Relaxed structures: HfZrSSe3

In HfZrSSe3, one Hf atom in 8 was replaced by Sc or Bi. All runs used one cell of 48 atoms, in which the atoms and the lattice relaxed.

HfZrSSe3 (P-3m1), relaxed in r2SCAN+D3(BJ):
{"group": "P-3m1", "cell": {"a": 3.742, "c": 24.424}, "sites": [["Hf", "2c", 0, 0, 0.2448], ["S", "2d", "1/3", "2/3", 0.8109], ["Se", "2d", "1/3", "2/3", 0.0649], ["Se", "2d", "1/3", "2/3", 0.3095], ["Se", "2d", "1/3", "2/3", 0.5649], ["Zr", "1a", 0, 0, 0], ["Zr", "1b", 0, 0, 0.5]]}

HfZrSSe3 (P-3m1), relaxed in rVV10:
{"group": "P-3m1", "cell": {"a": 3.782, "c": 24.391}, "sites": [["Hf", "2c", 0, 0, 0.2444], ["S", "2d", "1/3", "2/3", 0.8119], ["Se", "2d", "1/3", "2/3", 0.0661], ["Se", "2d", "1/3", "2/3", 0.3107], ["Se", "2d", "1/3", "2/3", 0.5662], ["Zr", "1a", 0, 0, 0], ["Zr", "1b", 0, 0, 0.5]]}

Sc substituting for Hf in HfZrSSe3 (P-3m1), 1 in 8, relaxed in r2SCAN+D3(BJ):
{"group": "P3m1", "cell": {"a": 7.478, "c": 24.259}, "sites": [["Hf", "1a", 0, 0, 0.2449], ["Hf", "3d", 0.0008, 0.5004, 0.7553], ["Hf", "3d", 0.5, 0, 0.2449], ["S", "1b", "1/3", "2/3", 0.1889], ["S", "1c", "2/3", "1/3", 0.8114], ["S", "3d", 0.1697, 0.3393, 0.8109], ["S", "3d", 0.3333, 0.1667, 0.1889], ["Sc", "1a", 0, 0, 0.7555], ["Se", "1b", "1/3", "2/3", 0.4356], ["Se", "1b", "1/3", "2/3", 0.6887], ["Se", "1b", "1/3", "2/3", 0.9336], ["Se", "1c", "2/3", "1/3", 0.0644], ["Se", "1c", "2/3", "1/3", 0.3102], ["Se", "1c", "2/3", "1/3", 0.5665], ["Se", "3d", 0.1666, 0.3332, 0.5665], ["Se", "3d", 0.1666, 0.3333, 0.0644], ["Se", "3d", 0.1667, 0.3333, 0.3102], ["Se", "3d", 0.3333, 0.1666, 0.9335], ["Se", "3d", 0.3334, 0.1667, 0.4356], ["Se", "3d", 0.3363, 0.1681, 0.6897], ["Zr", "1a", 0, 0, 0.5013], ["Zr", "1a", 0, 0, 0.9987], ["Zr", "3d", 0.0001, 0.5, 0.9987], ["Zr", "3d", 0.5, 0.0001, 0.5013]]}

Sc substituting for Hf in HfZrSSe3 (P-3m1), 1 in 8, relaxed in rVV10:
{"group": "P3m1", "cell": {"a": 7.553, "c": 24.294}, "sites": [["Hf", "1a", 0, 0, 0.2445], ["Hf", "3d", 0.0008, 0.5004, 0.7559], ["Hf", "3d", 0.5, 0, 0.2445], ["S", "1b", "1/3", "2/3", 0.1878], ["S", "1c", "2/3", "1/3", 0.8125], ["S", "3d", 0.1693, 0.3387, 0.812], ["S", "3d", 0.3333, 0.1667, 0.1878], ["Sc", "1a", 0, 0, 0.7562], ["Se", "1b", "1/3", "2/3", 0.4341], ["Se", "1b", "1/3", "2/3", 0.6879], ["Se", "1b", "1/3", "2/3", 0.9327], ["Se", "1c", "2/3", "1/3", 0.0658], ["Se", "1c", "2/3", "1/3", 0.3111], ["Se", "1c", "2/3", "1/3", 0.5674], ["Se", "3d", 0.1666, 0.3331, 0.5673], ["Se", "3d", 0.1666, 0.3333, 0.0658], ["Se", "3d", 0.1667, 0.3333, 0.3112], ["Se", "3d", 0.3332, 0.1666, 0.9326], ["Se", "3d", 0.3334, 0.1667, 0.434], ["Se", "3d", 0.3356, 0.1678, 0.689], ["Zr", "1a", 0, 0, 0.5009], ["Zr", "1a", 0, 0, 0.9989], ["Zr", "3d", 0.0001, 0.5, 0.9989], ["Zr", "3d", 0.5, 0.0001, 0.501]]}

Bi substituting for Hf in HfZrSSe3 (P-3m1), 1 in 8, relaxed in r2SCAN+D3(BJ):
{"group": "P3m1", "cell": {"a": 7.526, "c": 24.345}, "sites": [["Bi", "1a", 0, 0, 0.7466], ["Hf", "1a", 0, 0, 0.2448], ["Hf", "3d", 0.0039, 0.502, 0.7582], ["Hf", "3d", 0.5, 0, 0.2448], ["S", "1b", "1/3", "2/3", 0.1894], ["S", "1c", "2/3", "1/3", 0.8128], ["S", "3d", 0.1739, 0.3479, 0.8132], ["S", "3d", 0.3334, 0.1667, 0.1894], ["Se", "1b", "1/3", "2/3", 0.4345], ["Se", "1b", "1/3", "2/3", 0.6907], ["Se", "1b", "1/3", "2/3", 0.9359], ["Se", "1c", "2/3", "1/3", 0.0652], ["Se", "1c", "2/3", "1/3", 0.3094], ["Se", "1c", "2/3", "1/3", 0.5637], ["Se", "3d", 0.1665, 0.3331, 0.0651], ["Se", "3d", 0.1667, 0.3333, 0.3094], ["Se", "3d", 0.1669, 0.3339, 0.5644], ["Se", "3d", 0.3327, 0.1664, 0.4348], ["Se", "3d", 0.3334, 0.1667, 0.9355], ["Se", "3d", 0.3615, 0.1808, 0.6878], ["Zr", "1a", 0, 0, 0], ["Zr", "1a", 0, 0, 0.5], ["Zr", "3d", 0.0002, 0.5001, 0.4995], ["Zr", "3d", 0.5, 0, 0.0002]]}

Bi substituting for Hf in HfZrSSe3 (P-3m1), 1 in 8, relaxed in rVV10:
{"group": "P3m1", "cell": {"a": 7.613, "c": 24.282}, "sites": [["Bi", "1a", 0, 0, 0.746], ["Hf", "1a", 0, 0, 0.2444], ["Hf", "3d", 0, 0.5, 0.2444], ["Hf", "3d", 0.0044, 0.5022, 0.7588], ["S", "1b", "1/3", "2/3", 0.1884], ["S", "1c", "2/3", "1/3", 0.8138], ["S", "3d", 0.1754, 0.3508, 0.8146], ["S", "3d", 0.3334, 0.1667, 0.1884], ["Se", "1b", "1/3", "2/3", 0.433], ["Se", "1b", "1/3", "2/3", 0.6894], ["Se", "1b", "1/3", "2/3", 0.9348], ["Se", "1c", "2/3", "1/3", 0.0666], ["Se", "1c", "2/3", "1/3", 0.3107], ["Se", "1c", "2/3", "1/3", 0.5647], ["Se", "3d", 0.1664, 0.3329, 0.0664], ["Se", "3d", 0.1667, 0.3333, 0.3106], ["Se", "3d", 0.167, 0.3341, 0.5657], ["Se", "3d", 0.3325, 0.1662, 0.4334], ["Se", "3d", 0.3335, 0.1668, 0.9343], ["Se", "3d", 0.3632, 0.1816, 0.6864], ["Zr", "1a", 0, 0, 0.5001], ["Zr", "1a", 0, 0, 0], ["Zr", "3d", 0.0003, 0.5002, 0.4994], ["Zr", "3d", 0.5, 0, 0.0003]]}
